Pb3O2S (P-3m1)

Pb3O2S was derived from Eu3O2S (P-3m1; itself made from EuO by substitution) by replacing Eu by Pb.

How was it computed?
PBEsol: plane-wave DFT (VASP), gave the structure
MACE-MPA-0: machine-learned potential, relaxed for itself

Computing times, on virtual CPUs of a shared AMD EPYC server
Method | k-points | One run
PBEsol (VASP) | 11×11×4 | 44 s on 4 CPUs
r2SCAN (VASP) | 11×11×4 | 5.4 min on 1 CPU
HSEsol (VASP) | 6×6×2 | 7.5 min on 12 CPUs
MACE-MPA-0 | n/a | under 1 s on 1 CPU
One run is the wall time to compute the 6-atom cell from scratch, at fixed geometry with those k-points, plus any analysis of its bands, orbitals and charges, which differs between methods.

A machine-learned potential finds that this structure, once disturbed, distorts and gains at least 118 meV per atom. The formation energy's elemental references include the S8 molecule. The density of states is a broadened average over interpolated bands, and can be 20% or more from the value at the Fermi level itself.

Where are the atoms?
Trigonal, P-3m1 (No. 164), with a = 3.817 Å, c = 9.388 Å
O 2d (2/3, 1/3, 0.154)
S 1b (0, 0, 1/2)
Pb 1a (0, 0, 0), 2d (1/3, 2/3, 0.300)

What does the calculation predict?
Formation energy (eV/atom): PBEsol gives −0.807, MACE-MPA-0 gives −0.835
Volume per atom (Å³): PBEsol gives 19.75, MACE-MPA-0 gives 20.84
Density of states at E_F (states/eV per atom): PBEsol gives 0.03

It has no band gap in PBEsol, and the states at the Fermi level are mainly O p and Pb p.

What is known of its stability?
At 0 K, MACE-MPA-0 finds it unstable against strain.